Relaxed structures: ScMnRh2

Films of ScMnRh2 with (110) faces were cut to different thicknesses. Each has the bulk's composition, and bare surfaces. The in-plane lattice was held at the bulk's, and all atoms relaxed.

The (110) surface of ScMnRh2 (Fm-3m), 4.4 Å film, spin-polarized, relaxed in PBEsol:
8
Lattice="4.3663 0 0 0 6.1749 0 0 0 15.1831" pbc="T T F"
Sc 2.183 3.087 6.299
Mn 2.183 0 6.566
Rh 0 1.389 6.711
Rh 0 4.786 6.711
Rh 2.183 1.699 8.472
Rh 2.183 4.476 8.472
Mn 0 3.087 8.617
Sc 0 0 8.884

The (110) surface of ScMnRh2 (Fm-3m), 4.4 Å film, spin-polarized, relaxed in r2SCAN:
8
Lattice="4.4147 0 0 0 6.2433 0 0 0 15.1831" pbc="T T F"
Sc 2.207 3.122 6.365
Mn 2.207 0 6.481
Rh 0 1.451 6.679
Rh 0 4.793 6.679
Rh 2.207 1.671 8.504
Rh 2.207 4.572 8.504
Mn 0 3.122 8.702
Sc 0 0 8.818

The (110) surface of ScMnRh2 (Fm-3m), 6.5 Å film, spin-polarized, relaxed in PBEsol:
12
Lattice="4.3663 0 0 0 6.1749 0 0 0 17.3662" pbc="T T F"
Sc 2.183 3.087 6.374
Mn 2.183 0 6.541
Rh 0 1.529 6.644
Rh 0 4.645 6.644
Sc 0 0 8.683
Rh 2.183 1.634 8.683
Mn 0 3.087 8.683
Rh 2.183 4.541 8.683
Rh 0 1.529 10.722
Rh 0 4.645 10.722
Mn 2.183 0 10.825
Sc 2.183 3.087 10.993

The (110) surface of ScMnRh2 (Fm-3m), 6.5 Å film, spin-polarized, relaxed in r2SCAN:
12
Lattice="4.4147 0 0 0 6.2433 0 0 0 17.3662" pbc="T T F"
Sc 2.207 3.122 6.434
Mn 2.207 0 6.468
Rh 0 1.541 6.6
Rh 0 4.703 6.6
Sc 0 0 8.683
Rh 2.207 1.613 8.683
Mn 0 3.122 8.683
Rh 2.207 4.631 8.683
Rh 0 1.541 10.766
Rh 0 4.703 10.766
Mn 2.207 0 10.898
Sc 2.207 3.122 10.932

The (110) surface of ScMnRh2 (Fm-3m), 8.7 Å film, spin-polarized, relaxed in PBEsol:
16
Lattice="4.3663 0 0 0 6.1749 0 0 0 19.5493" pbc="T T F"
Sc 2.183 3.087 6.368
Mn 2.183 0 6.5
Rh 0 1.502 6.654
Rh 0 4.673 6.654
Rh 2.183 1.575 8.636
Rh 2.183 4.6 8.636
Sc 0 0 8.741
Mn 0 3.087 8.672
Sc 2.183 3.087 10.808
Mn 2.183 0 10.878
Rh 0 1.513 10.913
Rh 0 4.662 10.913
Rh 2.183 1.585 12.895
Rh 2.183 4.589 12.895
Mn 0 3.087 13.049
Sc 0 0 13.182

The (110) surface of ScMnRh2 (Fm-3m), 8.7 Å film, spin-polarized, relaxed in r2SCAN:
16
Lattice="4.4147 0 0 0 6.2433 0 0 0 19.5493" pbc="T T F"
Mn 2.207 0 6.438
Sc 2.207 3.122 6.419
Rh 0 1.53 6.601
Rh 0 4.713 6.601
Rh 2.207 1.579 8.64
Rh 2.207 4.665 8.64
Sc 0 0 8.706
Mn 0 3.122 8.669
Sc 2.207 3.122 10.843
Mn 2.207 0 10.88
Rh 0 1.543 10.909
Rh 0 4.7 10.909
Rh 2.207 1.591 12.948
Rh 2.207 4.652 12.948
Sc 0 0 13.13
Mn 0 3.122 13.111
